Relaxed structures: In6GaP4As3

In In6GaP4As3, every Ga atom was replaced by B or Al. Each began in the structure of In6GaP4As3, and the atoms and the lattice relaxed within its symmetry.

In6GaP4As3 (R3m), relaxed in r2SCAN+rVV10:
{"group": "R3m", "cell": {"a": 4.177, "c": 71.721}, "sites": [["As", "3a", 0, 0, 0.0344], ["As", "3a", 0, 0, 0.3234], ["As", "3a", 0, 0, 0.8927], ["Ga", "3a", 0, 0, 0.0004], ["In", "3a", 0, 0, 0.1421], ["In", "3a", 0, 0, 0.2865], ["In", "3a", 0, 0, 0.4282], ["In", "3a", 0, 0, 0.5726], ["In", "3a", 0, 0, 0.7143], ["In", "3a", 0, 0, 0.8561], ["P", "3a", 0, 0, 0.1777], ["P", "3a", 0, 0, 0.4637], ["P", "3a", 0, 0, 0.6081], ["P", "3a", 0, 0, 0.7498]]}

In6GaP4As3 (R3m), relaxed in HSE06:
{"group": "R3m", "cell": {"a": 4.192, "c": 71.988}, "sites": [["As", "3a", 0, 0, 0.1074], ["As", "3a", 0, 0, 0.6768], ["As", "3a", 0, 0, 0.9654], ["Ga", "3a", 0, 0, 0.9996], ["In", "3a", 0, 0, 0.144], ["In", "3a", 0, 0, 0.2856], ["In", "3a", 0, 0, 0.4274], ["In", "3a", 0, 0, 0.5718], ["In", "3a", 0, 0, 0.7136], ["In", "3a", 0, 0, 0.8579], ["P", "3a", 0, 0, 0.2501], ["P", "3a", 0, 0, 0.392], ["P", "3a", 0, 0, 0.5362], ["P", "3a", 0, 0, 0.8223]]}

In6BP4As3 (R3m), relaxed in PBEsol:
{"group": "R3m", "cell": {"a": 4.1, "c": 70.818}, "sites": [["As", "3a", 0, 0, 0.1065], ["As", "3a", 0, 0, 0.6733], ["As", "3a", 0, 0, 0.9693], ["B", "3a", 0, 0, 0.9982], ["In", "3a", 0, 0, 0.1434], ["In", "3a", 0, 0, 0.2884], ["In", "3a", 0, 0, 0.4255], ["In", "3a", 0, 0, 0.5735], ["In", "3a", 0, 0, 0.7105], ["In", "3a", 0, 0, 0.8585], ["P", "3a", 0, 0, 0.2527], ["P", "3a", 0, 0, 0.3898], ["P", "3a", 0, 0, 0.5377], ["P", "3a", 0, 0, 0.8227]]}

In6BP4As3 (R3m), relaxed in r2SCAN+rVV10:
{"group": "R3m", "cell": {"a": 4.106, "c": 70.871}, "sites": [["As", "3a", 0, 0, 0.1065], ["As", "3a", 0, 0, 0.6734], ["As", "3a", 0, 0, 0.9692], ["B", "3a", 0, 0, 0.9981], ["In", "3a", 0, 0, 0.1434], ["In", "3a", 0, 0, 0.2884], ["In", "3a", 0, 0, 0.4256], ["In", "3a", 0, 0, 0.5735], ["In", "3a", 0, 0, 0.7106], ["In", "3a", 0, 0, 0.8584], ["P", "3a", 0, 0, 0.2527], ["P", "3a", 0, 0, 0.3899], ["P", "3a", 0, 0, 0.5377], ["P", "3a", 0, 0, 0.8226]]}

In6BP4As3 (R3m), relaxed in HSE06:
{"group": "R3m", "cell": {"a": 4.115, "c": 71.027}, "sites": [["As", "3a", 0, 0, 0.1065], ["As", "3a", 0, 0, 0.6735], ["As", "3a", 0, 0, 0.9689], ["B", "3a", 0, 0, 0.9976], ["In", "3a", 0, 0, 0.1434], ["In", "3a", 0, 0, 0.2884], ["In", "3a", 0, 0, 0.4258], ["In", "3a", 0, 0, 0.5735], ["In", "3a", 0, 0, 0.7109], ["In", "3a", 0, 0, 0.8585], ["P", "3a", 0, 0, 0.2527], ["P", "3a", 0, 0, 0.39], ["P", "3a", 0, 0, 0.5377], ["P", "3a", 0, 0, 0.8227]]}

In6AlP4As3 (R3m), relaxed in r2SCAN:
{"group": "R3m", "cell": {"a": 4.193, "c": 71.955}, "sites": [["Al", "3a", 0, 0, 0.0003], ["As", "3a", 0, 0, 0.0343], ["As", "3a", 0, 0, 0.3235], ["As", "3a", 0, 0, 0.8927], ["In", "3a", 0, 0, 0.1421], ["In", "3a", 0, 0, 0.2866], ["In", "3a", 0, 0, 0.4282], ["In", "3a", 0, 0, 0.5726], ["In", "3a", 0, 0, 0.7143], ["In", "3a", 0, 0, 0.8561], ["P", "3a", 0, 0, 0.1777], ["P", "3a", 0, 0, 0.4637], ["P", "3a", 0, 0, 0.6081], ["P", "3a", 0, 0, 0.7498]]}

In6AlP4As3 (R3m), relaxed in PBEsol:
{"group": "R3m", "cell": {"a": 4.177, "c": 71.645}, "sites": [["Al", "3a", 0, 0, 0.0003], ["As", "3a", 0, 0, 0.0344], ["As", "3a", 0, 0, 0.3234], ["As", "3a", 0, 0, 0.8927], ["In", "3a", 0, 0, 0.1421], ["In", "3a", 0, 0, 0.2865], ["In", "3a", 0, 0, 0.4282], ["In", "3a", 0, 0, 0.5726], ["In", "3a", 0, 0, 0.7144], ["In", "3a", 0, 0, 0.856], ["P", "3a", 0, 0, 0.1777], ["P", "3a", 0, 0, 0.4637], ["P", "3a", 0, 0, 0.6081], ["P", "3a", 0, 0, 0.7499]]}

In6AlP4As3 (R3m), relaxed in r2SCAN+rVV10:
{"group": "R3m", "cell": {"a": 4.178, "c": 71.696}, "sites": [["Al", "3a", 0, 0, 0.0003], ["As", "3a", 0, 0, 0.0343], ["As", "3a", 0, 0, 0.3235], ["As", "3a", 0, 0, 0.8927], ["In", "3a", 0, 0, 0.1421], ["In", "3a", 0, 0, 0.2866], ["In", "3a", 0, 0, 0.4282], ["In", "3a", 0, 0, 0.5726], ["In", "3a", 0, 0, 0.7143], ["In", "3a", 0, 0, 0.8561], ["P", "3a", 0, 0, 0.1777], ["P", "3a", 0, 0, 0.4637], ["P", "3a", 0, 0, 0.6081], ["P", "3a", 0, 0, 0.7498]]}

In6AlP4As3 (R3m), relaxed in HSE06:
{"group": "R3m", "cell": {"a": 4.191, "c": 71.929}, "sites": [["Al", "3a", 0, 0, 0.0003], ["As", "3a", 0, 0, 0.0344], ["As", "3a", 0, 0, 0.3234], ["As", "3a", 0, 0, 0.8927], ["In", "3a", 0, 0, 0.1421], ["In", "3a", 0, 0, 0.2865], ["In", "3a", 0, 0, 0.4282], ["In", "3a", 0, 0, 0.5726], ["In", "3a", 0, 0, 0.7143], ["In", "3a", 0, 0, 0.856], ["P", "3a", 0, 0, 0.1777], ["P", "3a", 0, 0, 0.4637], ["P", "3a", 0, 0, 0.6081], ["P", "3a", 0, 0, 0.7498]]}
